Ti2VCr2N5 (R3m)

The starting structure is that of TiN (Fm-3m), with 1/5 of the Ti replaced by V and 2/5 of the Ti replaced by Cr in one ordered arrangement.

How was it computed?
We optimised the atoms and lattice with plane-wave PBEsol in VASP, keeping the symmetry. We then ran MS1 (VASP) on the result. For comparison we relaxed it with the machine-learned potential SevenNet-l3i5.

Computing times, on virtual CPUs of a shared Intel Xeon server
Method | k-points | One run
PBEsol (VASP) | 12×12×12 | not given
r2SCAN (VASP) | 12×12×12 | not given
MS1 (VASP) | 12×12×12 | not given
SevenNet-l3i5 | n/a | under 1 s on 1 CPU
PBEsol+DMFT (w2dynamics) | 14×14×14 | 19 min on 16 CPUs
One run is the wall time to compute the 10-atom cell from scratch, at fixed geometry with those k-points, plus any analysis of its bands, orbitals and charges, which differs between methods. DMFT's k-points and times are for primitive cells, which can have fewer atoms, and one run covers its bands and all the iterations of its loop.

MS1 is a meta-GGA “made simple”, with one fitted parameter. The density of states is a broadened average over interpolated bands, and can be 20% or more from the value at the Fermi level itself. The spins were started parallel, and another order may lie lower.

Where are the atoms?
data_Ti2VCr2N5
_symmetry_space_group_name_H-M 'R3m'
_symmetry_Int_Tables_number 160
_cell_length_a 2.954
_cell_length_b 2.954
_cell_length_c 34.869
_cell_angle_alpha 90
_cell_angle_beta 90
_cell_angle_gamma 120
loop_
_atom_site_label
_atom_site_fract_x
_atom_site_fract_y
_atom_site_fract_z
N1 0 0 0.699
N2 0 0 0.1015
N3 0 0 0.4991
N4 0 0 0.8988
N5 0 0 0.3011
Ti1 0 0 0.4
Ti2 0 0 0.5997
V1 0 0 0.1997
Cr1 0 0 0.0012
Cr2 0 0 0.7998

What does the calculation predict?
Property | Method and value
Formation energy (eV/atom) | PBEsol gives −1.248, SevenNet-l3i5 gives −1.064
Spin moment per atom (μB) | PBEsol gives 0.43, MS1 gives 0.58
Volume per atom (Å³) | PBEsol gives 8.78, SevenNet-l3i5 gives 9.23
Density of states at E_F (states/eV per atom) | PBEsol gives 0.45, MS1 gives 0.29

It has no band gap in PBEsol, and the states at the Fermi level are mainly Cr d, V d and Ti d. In Quantum ESPRESSO, PBEsol converged to another spin state. Dynamical mean-field theory (PBEsol+DMFT in w2dynamics; U = 5.7 eV and J = 0.7 eV on Cr d; U = 4.6 eV and J = 0.57 eV on Ti d; U = 5.8 eV and J = 0.64 eV on V d; a static U of 6 eV on N p) describes the paramagnet at 600 K. Such results depend on U and J, and some true Mott insulators stay metals. The paramagnet is a bad metal, in which d electrons of Cr scatter too strongly to form quasiparticles, so it has no mass enhancement. It has unscreened d moments of up to 2.2 μB.

What is known of its stability?
At 0 K, SevenNet-l3i5 finds a vibration that is very soft or unstable.